Relaxed structures: Ge3N4

In Ge3N4, one Ge atom in 12 was replaced by Al, In or Bi. All runs used one cell of 28 atoms, in which the atoms and the lattice relaxed.

Al substituting for Ge in Ge3N4 (P63/m), 1 in 12, spin-polarized, relaxed in PBE (GPAW):
28
Lattice="0 0 6.2334 8.1644 -0.0085 0 4.0748 7.0884 0" pbc="T T T"
Al 5.568 1.203 1.015
Ge 2.358 1.673 1.015
N 7.045 2.347 1.015
N 4.082 2.358 1.015
Ge 4.316 4.199 1.015
N 10.763 4.934 1.015
N 6.643 6.893 1.015
N 5.575 0.192 2.572
N 1.462 2.149 2.577
Ge 7.897 2.867 2.559
N 5.199 4.738 2.57
N 8.164 4.728 2.583
Ge 9.897 5.457 2.582
Ge 6.688 5.875 2.571
Ge 5.577 1.163 4.132
Ge 2.35 1.661 4.132
N 4.095 2.343 4.132
N 7.034 2.358 4.132
Ge 4.342 4.2 4.132
N 10.772 4.886 4.132
N 6.641 6.889 4.132
N 5.575 0.192 5.691
N 1.462 2.149 5.687
Ge 7.897 2.867 5.704
N 5.199 4.738 5.693
N 8.164 4.728 5.68
Ge 9.897 5.457 5.681
Ge 6.688 5.875 5.692

In substituting for Ge in Ge3N4 (P63/m), 1 in 12, spin-polarized, relaxed in PBE (GPAW):
28
Lattice="0 0 6.3076 8.2068 -0.0182 0 4.0876 7.1805 0" pbc="T T T"
In 5.556 1.192 1.027
Ge 2.288 1.686 1.027
N 3.946 2.506 1.027
N 7.169 2.516 1.027
Ge 4.296 4.322 1.027
N 10.798 5.065 1.027
N 6.703 6.987 1.027
N 1.444 2.136 2.632
Ge 7.963 2.944 2.615
N 5.207 4.813 2.6
N 8.202 4.801 2.644
Ge 6.715 5.951 2.607
N 5.66 0.093 2.735
Ge 9.954 5.467 2.65
Ge 5.651 1.173 4.181
Ge 2.38 1.662 4.181
N 4.146 2.336 4.181
N 7.052 2.444 4.181
Ge 4.384 4.21 4.181
N 10.815 4.797 4.181
N 6.647 6.968 4.181
N 5.66 0.093 5.626
N 1.444 2.136 5.73
Ge 7.963 2.944 5.746
N 8.202 4.801 5.718
Ge 9.954 5.467 5.711
N 5.207 4.813 5.762
Ge 6.715 5.951 5.755

Bi substituting for Ge in Ge3N4 (P63/m), 1 in 12, spin-polarized, relaxed in PBE (GPAW):
28
Lattice="0 0 6.3521 8.1618 -0.0598 0 4.0295 7.1748 0" pbc="T T T"
Bi 5.412 1.071 1.034
Ge 2.186 1.695 1.034
N 7.01 2.537 1.034
N 3.823 2.551 1.034
Ge 4.252 4.339 1.034
N 10.701 5.009 1.034
N 6.694 7.001 1.034
Ge 7.855 2.955 2.635
N 5.133 4.832 2.623
N 8.128 4.801 2.641
Ge 6.649 5.943 2.631
N 1.328 2.08 2.653
Ge 9.894 5.366 2.687
N 5.974 0.033 2.827
Ge 5.63 1.169 4.21
Ge 2.312 1.667 4.21
N 4.105 2.276 4.21
N 6.915 2.544 4.21
Ge 4.363 4.149 4.21
N 10.708 4.609 4.21
N 6.646 6.97 4.21
N 5.974 0.033 5.594
Ge 9.894 5.366 5.734
N 1.328 2.08 5.767
Ge 7.855 2.955 5.786
N 5.133 4.832 5.797
N 8.128 4.801 5.78
Ge 6.649 5.943 5.789
